Hexagonal Eu4Pd13Au9 from first principles

The starting structure is that of Sr4Au9In13 (P-6m2), with Sr replaced by Eu, and In replaced by Pd.

VASP relaxed the atoms and the lattice in PBE+U, with PBE PAW potentials (Pd, Eu, Au), a 520 eV cutoff, Gaussian smearing of 0.1 eV, U = 6 eV on Eu f and 3×3×7 k-points along the computed cell's own vectors. The spins are collinear and spin–orbit coupling is left out, so no moment has an orbital part. An atom's moment is the part within a sphere round it, so the atoms' moments needn't add up to the cell's. In a test, a search of spin orders like the one below ended with antiparallel spins for three in four known antiferromagnets, and with parallel ones for seven in eight ferromagnets.

Computing times, on virtual CPUs of a shared server
Method | k-points | Work | Runs | Total CPU time
PBE+U (VASP) | 3×3×7 | 1 cell of 26 atoms, relaxed | 5 | 39 h
A total includes any relaxation, mostly from another method's geometry, and further runs for band edges, spin states, other properties or references, whose cells and meshes can differ.

The PBE+U formation energy is against the pure elements, each relaxed by the same method, and has no fitted corrections. In a test on known compounds, such values lay typically 0.05 eV per atom from measured enthalpies, and over 0.18 in one case of ten. It doesn't show whether the crystal is stable against other compounds.

The crystal is hexagonal (P-6m2). Its 26-atom cell in fractional coordinates:
a, b, c = 12.1, 12.1, 4.22 Å; α, β, γ = 90°, 90°, 120°
Pd 0.6137 0.622 0
Pd 0.378 0.9917 0
Pd 0.6137 0.9917 0
Pd 0.0083 0.3863 0
Pd 0.8498 0.4249 0.5
Pd 0.5751 0.1502 0.5
Pd 0.378 0.3863 0
Pd 0.1974 0.3948 0.5
Pd 0.5751 0.4249 0.5
Pd 0.0083 0.622 0
Pd 0.1974 0.8026 0.5
Pd 0.6052 0.8026 0.5
Pd 0 0 0
Eu 0.8665 0.1335 0.5
Eu 0.267 0.1335 0.5
Eu 0.8665 0.733 0.5
Eu 0.3333 0.6667 0
Au 0.1206 0.8794 0
Au 0.5053 0.2526 0
Au 0.1206 0.2411 0
Au 0.7474 0.4947 0
Au 0.7474 0.2526 0
Au 0.4463 0.8927 0.5
Au 0.7589 0.8794 0
Au 0.4463 0.5537 0.5
Au 0.1073 0.5537 0.5

Spin moments in μB, in the same order of atoms:
PBE+U: −0.01 −0.01 −0.01 −0.01 −0.01 −0.01 −0.01 −0.01 −0.01 −0.01 −0.01 −0.01 −0.02 6.72 6.72 6.72 6.71 −0.01 −0.01 −0.01 −0.01 −0.01 −0.01 −0.01 −0.01 −0.01

Net spin moment of the 26-atom cell: PBE+U gives 28.10 μB
Formation energy: PBE+U gives −0.288 eV/atom
Volume: PBE+U gives 20.58 Å³ per atom

In PBE+U the state given has parallel spins, and no gap or one of under 0.1 eV. Its spins started with sizes of 7 μB on Eu. The crystal was first relaxed from a start with parallel spins, and two other patterns of signs were then tried at that geometry. The first state is the one given. The nearest other had antiparallel spins that don't cancel, with a net moment of 13.98 μB for this cell, and lay within 1 meV per atom of Eu of it, above or below. So small a difference leaves the true order open. The relaxation kept the symmetry of the atoms and their starting spins. Any distortions of under 0.02 Å were then averaged out.